Relaxed structures: SnGeO4

In SnGeO4, every Ge atom was replaced by Si or Hf. Each began in the structure of SnGeO4, and the atoms and the lattice relaxed within its symmetry.

SnSiO4 (P21/c), held on the lattice of SnGeO4, relaxed in PBE (VASP):
{"group": "P2_1/c", "cell": {"a": 5.541, "b": 4.693, "c": 5.556, "beta": 112.46}, "sites": [["O", "4e", 0.1829, 0.6612, 0.8803], ["O", "4e", 0.3689, 0.2086, 0.1884], ["Si", "2d", 0.5, 0, 0.5], ["Sn", "2a", 0, 0, 0]]}
